Tetragonal CdInGaSiAs4 from first principles

This crystal was built from CdIn2SiAs4 (I-42m) by replacing 50% of the In by Ga in an ordered pattern.

VASP relaxed the cell in HSE06, with PBE PAW potentials (Si, Ga_d, As, Cd, In_d), a 450 eV cutoff, Gaussian smearing of 0.02 eV, 25% exact exchange screened at 0.2 1/Å, and energies, forces and stresses corrected to twice the k-points along each axis by r2SCAN's change. A copy was also relaxed with r2SCAN (VASP) and the machine-learned potential PET-OMat-S.

Computing times, on virtual CPUs of a shared Intel Xeon server
Method | k-points | One run
HSE06 (VASP) | 2×2×2 | not given
r2SCAN (VASP) | 6×6×6 | not given
rSCAN (GPAW) | 6×6×6 | 4 min on 4 CPUs
PBEsol0 (VASP) | 3×3×3 | not given
G0W0@r2SCAN (VASP) | 3×3×3 | not given
evGW0@r2SCAN (VASP) | 3×3×3 | not given
PET-OMat-S | n/a | under 1 s on 1 CPU
One run is the wall time to compute the 8-atom cell from scratch, at fixed geometry with those k-points, plus any analysis of its bands, orbitals and charges, which differs between methods. Semilocal runs correct the energies, forces and stresses of HSE06 (VASP) and PBEsol0 (VASP) for a coarse k-mesh, and a single run's time leaves them out.

The HSE06 k-mesh is coarse, which can put its gap about 0.1 eV off.

{"space_group": "I-4 (No. 82)", "abc_angstrom": [5.903, 5.903, 11.333], "angles": [90, 90, 90], "sites": [["Si", "2b", 0, 0, 0.5], ["As", "8g", 0.2828, 0.2582, 0.1216], ["Cd", "2a", 0, 0, 0], ["Ga", "2d", 0.5, 0, 0.25], ["In", "2c", 0, 0.5, 0.25]]}

Band gap (eV): HSE06 gives 1.14, r2SCAN gives 0.71
Formation energy (eV/atom): HSE06 gives −0.312, r2SCAN gives −0.309, PET-OMat-S gives −0.192
Volume per atom (Å³): HSE06 gives 24.68, r2SCAN gives 24.71, PET-OMat-S gives 25.70
Bulk modulus (GPa): HSE06 gives 67, r2SCAN gives 67, PET-OMat-S gives 55

In HSE06 the gap is direct; the valence edge is mainly As p. The self-consistent evGW0@r2SCAN in the program VASP gives a band gap of 1.18 eV. vdW-DF3-opt2 typically makes a semiconductor's gap 1.2 eV too narrow. VdW-DF3-opt2 in the program Quantum ESPRESSO disagrees on the band gap, giving 0.00 eV. The hybrid PBEsol0 in the program VASP disagrees on the band gap, giving 1.80 eV.

At 0 K, PBEsol in the program VASP finds no imaginary vibration at the zone centre.